Relaxed structures: MgZnGe2O6

In MgZnGe2O6 at 6 GPa, every Zn atom was replaced by Cu or Cd. Each began in the structure of MgZnGe2O6, and the atoms and the lattice relaxed at 6 GPa within its symmetry.

MgZnGe2O6 (R3), at 6 GPa, relaxed in PBEsol (VASP):
{"group": "R3", "cell": {"a": 4.929, "c": 13.628}, "sites": [["Ge", "3a", 0, 0, 0.1533], ["Ge", "3a", 0, 0, 0.8449], ["Mg", "3a", 0, 0, 0.3585], ["O", "9b", 0.0174, 0.3716, 0.4239], ["O", "9b", 0.0473, 0.6969, 0.913], ["Zn", "3a", 0, 0, 0.6326]]}

MgZnGe2O6 (R3), at 6 GPa, relaxed in rSCAN (VASP):
{"group": "R3", "cell": {"a": 4.924, "c": 13.604}, "sites": [["Ge", "3a", 0, 0, 0.1552], ["Ge", "3a", 0, 0, 0.8464], ["Mg", "3a", 0, 0, 0.642], ["O", "9b", 0.0175, 0.6368, 0.4205], ["O", "9b", 0.0367, 0.3509, 0.9094], ["Zn", "3a", 0, 0, 0.3668]]}

MgCuGe2O6 (R3), at 6 GPa, spin-polarized, relaxed in PBEsol (VASP):
{"group": "R3", "cell": {"a": 4.917, "c": 13.608}, "sites": [["Cu", "3a", 0, 0, 0.3599], ["Ge", "3a", 0, 0, 0.154], ["Ge", "3a", 0, 0, 0.8472], ["Mg", "3a", 0, 0, 0.6428], ["O", "9b", 0.0182, 0.6419, 0.4215], ["O", "9b", 0.0397, 0.3519, 0.9105]]}

MgCdGe2O6 (R3), at 6 GPa, relaxed in PBEsol (VASP):
{"group": "R3", "cell": {"a": 5.019, "c": 14.033}, "sites": [["Cd", "3a", 0, 0, 0.6282], ["Ge", "3a", 0, 0, 0.1549], ["Ge", "3a", 0, 0, 0.8425], ["Mg", "3a", 0, 0, 0.3587], ["O", "9b", 0.0135, 0.3622, 0.4269], ["O", "9b", 0.0776, 0.7292, 0.9117]]}

MgCdGe2O6 (R3), at 6 GPa, relaxed in rSCAN (VASP):
{"group": "R3", "cell": {"a": 5.016, "c": 14.009}, "sites": [["Cd", "3a", 0, 0, 0.6284], ["Ge", "3a", 0, 0, 0.155], ["Ge", "3a", 0, 0, 0.8424], ["Mg", "3a", 0, 0, 0.3582], ["O", "9b", 0.0135, 0.3607, 0.427], ["O", "9b", 0.0784, 0.7298, 0.9117]]}
